Trigonal LiCdN from first principles

The starting structure is a calculated one from the Open Quantum Materials Database.

Structure relaxed by r2SCAN in the program VASP. Relaxed separately: PBEsol (VASP) and the machine-learned potential PET-OMat-S.

Computing times, on virtual CPUs of a shared Intel Xeon server
Method | k-points | One run
r2SCAN (VASP) | 15×15×15 | 5.6 min on 16 CPUs
PBEsol (VASP) | 15×15×15 | 3.1 min on 2 CPUs
mTASK (VASP) | 15×15×15 | 5.4 min on 6 CPUs
HSE06 (VASP) | 8×8×8 | 61 min on 16 CPUs
PET-OMat-S | n/a | under 1 s on 1 CPU
One run is the wall time to compute the 6-atom cell from scratch, at fixed geometry with those k-points, plus any analysis of its bands, orbitals and charges, which differs between methods.

Property | r2SCAN | PBEsol | PET-OMat-S
Formation energy (eV/atom) | −0.253 | −0.258 | −0.219
Volume per atom (Å³) | 14.48 | 14.17 | 15.17
Bulk modulus (GPa) | n/a | n/a | 32

It has no band gap in r2SCAN. Local-orbital LDA in the program SIESTA disagrees on the formation energy, giving −0.447 eV/atom.

At 0 K, PET-OMat-S finds no imaginary vibration in a supercell of 24 atoms.

The crystal is trigonal (R3m). Its primitive cell in extended XYZ format, in Å:
6
Lattice="-2.9736 0 0 1.4868 -2.5752 0 1.4868 0.8584 11.3451" pbc="T T T"
Li 0 -1.717 11.323
Li 0 -1.717 7.809
N 0 0 10.157
N 0 0 8.969
Cd 0 -1.717 2.524
Cd -1.487 -0.858 5.256